Tetragonal FePdTi2 from first principles

FePdTi2 was modelled from NiTi (P21/m) by replacing 50% of the Ni by Pd in an ordered pattern, then replacing Ni by Fe.

PBEsol: plane-wave DFT (VASP), gave the structure
MACE-MPA-0: machine-learned potential, relaxed for itself
r2SCAN: meta-GGA DFT (Quantum ESPRESSO), at the PBEsol geometry

Computing times, on virtual CPUs of a shared AMD EPYC server
Method | k-points | One run
PBEsol (VASP) | 14×9×8 | not given
r2SCAN (Quantum ESPRESSO) | 14×9×8 | 11 min on 12 CPUs
rMS-RPBEl (VASP) | 14×9×8 | not given
MACE-MPA-0 | n/a | under 1 s on 1 CPU
One run is the wall time to compute the 4-atom cell from scratch, at fixed geometry with those k-points, plus any analysis of its bands, orbitals and charges, which differs between methods.

The cell's proportions changed by 29% as it relaxed. The Fermi velocity is from interpolated bands, which at times puts it 10 to 20% too low. The density of states is a broadened average over interpolated bands, and can be 20% or more from the value at the Fermi level itself. Bulk FePdTi2 was computed with parallel spins. At its relaxed geometry under PBEsol, the lower of two antiparallel starts ends within 15 meV per magnetic atom, so the true order is left open. A review of the runs doubts the spin moment per atom, density of states and mean Fermi velocity from r2SCAN (Quantum ESPRESSO), as the run may have ended in a false, metastable or unconverged electronic or spin state.

The crystal is tetragonal (P4/mmm). Its primitive cell in POSCAR format:
FePdTi2
1.0
-3.0999 0 -0.2153
0 4.2491 0
0.2944 0 -4.2388
Ti Fe Pd
2 1 1
Direct
0 0.25 0.75
0 0.75 0.25
0.5 0.25 0.25
0.5 0.75 0.75

Property | PBEsol | MACE-MPA-0 | r2SCAN
Formation energy (eV/atom) | −0.391 | −0.378 | n/a
Spin moment per atom (μB) | 0.10 | n/a | 0.01
Volume per atom (Å³) | 14.03 | 14.43 | n/a
Bulk modulus (GPa) | n/a | 159 | n/a
Density of states at E_F (states/eV per atom) | 1.05 | n/a | 1.05
Mean Fermi velocity (10⁵ m/s) | 3.6 | n/a | 3.3

It has no band gap in PBEsol. The force field EAM has no result, as it relaxes the crystal to another structure.

At 0 K, MACE-MPA-0 finds it unstable, with imaginary vibration in a supercell of 64 atoms (down to 66i cm⁻¹).